Relaxed structures: ScGaO3

One point defect at a time was put into ScGaO3: Sc vacancy; Li interstitial. The perfect cell has 40 atoms. Its lattice was held, and the atoms relaxed.

A neutral Sc vacancy in ScGaO3 (R3c), 40-atom cell, spin-polarized, relaxed in PBEsol (Quantum ESPRESSO):
{"group": "R3", "cell": {"a": 10.335, "c": 13.729}, "sites": [["Ga", "3a", 0, 0, 0.1455], ["Ga", "3a", 0, 0, 0.6663], ["Ga", "9b", 0.1664, 0.3368, 0.9787], ["Ga", "9b", 0.1676, 0.3413, 0.4776], ["O", "9b", 0.023, 0.3472, 0.5799], ["O", "9b", 0.0245, 0.6766, 0.0826], ["O", "9b", 0.0245, 0.8475, 0.5843], ["O", "9b", 0.0273, 0.1781, 0.08], ["O", "9b", 0.1321, 0.6797, 0.58], ["O", "9b", 0.1529, 0.1432, 0.2485], ["O", "9b", 0.1548, 0.4772, 0.0828], ["O", "9b", 0.1638, 0.0114, 0.7414], ["Sc", "3a", 0, 0, 0.3606], ["Sc", "9b", 0.1662, 0.8292, 0.1932], ["Sc", "9b", 0.1689, 0.3378, 0.6942]]}

A neutral Li interstitial in ScGaO3 (R3c), 40-atom cell, relaxed in PBEsol (Quantum ESPRESSO):
{"group": "R3", "cell": {"a": 10.335, "c": 13.729}, "sites": [["Ga", "3a", 0, 0, 0.1665], ["Ga", "3a", 0, 0, 0.6299], ["Ga", "9b", 0.0007, 0.4989, 0.1438], ["Ga", "9b", 0.0021, 0.4982, 0.6449], ["Li", "3a", 0, 0, 0.0029], ["O", "9b", 0.0186, 0.3383, 0.0831], ["O", "9b", 0.0186, 0.8503, 0.0857], ["O", "9b", 0.0211, 0.6733, 0.5822], ["O", "9b", 0.0251, 0.1852, 0.5787], ["O", "9b", 0.1539, 0.0063, 0.2565], ["O", "9b", 0.1558, 0.681, 0.0846], ["O", "9b", 0.1645, 0.1483, 0.7416], ["O", "9b", 0.1688, 0.4921, 0.5843], ["Sc", "3a", 0, 0, 0.3684], ["Sc", "3a", 0, 0, 0.8322], ["Sc", "9b", 0.0024, 0.5034, 0.8581], ["Sc", "9b", 0.1649, 0.829, 0.69]]}
